B4AlAs5 (Imm2)

This crystal was derived from Ga4AlSb5 (Imm2; itself made from GaSb by substitution) by replacing Ga by B, then replacing Sb by As.

PBE: plane-wave DFT (VASP), gave the structure
HSE06@PBE: hybrid DFT (GPAW), at the PBE geometry
PET-OMAD-S: machine-learned potential, relaxed for itself

Computing times, on virtual CPUs of a shared server
Method | k-points | One run
PBE (VASP) | 8×8×8 | not given
HSE06@PBE (GPAW) | 4×4×4 | 16 min on 2 CPUs
PET-OMAD-S | n/a | under 1 s on 1 CPU
One run is the wall time to compute the 10-atom cell from scratch, at fixed geometry with those k-points, plus any analysis of its bands, orbitals and charges, which differs between methods.

The HSE06@PBE k-mesh misses a band edge, which was reached by a step of 0.09 eV along the PBE bands.

Property | Method and value
Band gap (eV) | PBE gives 0.54, HSE06@PBE gives 1.22
Formation energy (eV/atom) | PBE gives 0.009, PET-OMAD-S gives 0.006
Volume per atom (Å³) | PBE gives 15.66, PET-OMAD-S gives 15.21
Bulk modulus (GPa) | PET-OMAD-S gives 114

In PBE the gap is nearly direct; the valence edge is mainly As p.

At 0 K, PET-OMAD-S finds no imaginary vibration in a supercell of 80 atoms.

The crystal is orthorhombic, Imm2 (No. 44), with a = 3.510 Å, b = 17.778 Å, c = 5.020 Å. Its sites are Al 2a (0, 0, 0.000); B 4d (0, 0.3929, 0.000), 4d (0, 0.2057, 0.005); As 4d (0, 0.1139, 0.265), 4d (0, 0.2998, 0.262), 2b (0, 1/2, 0.186). Al has 4 As at 2.36 to 2.42 Å; B has 4 As at 2.09 to 2.14 Å.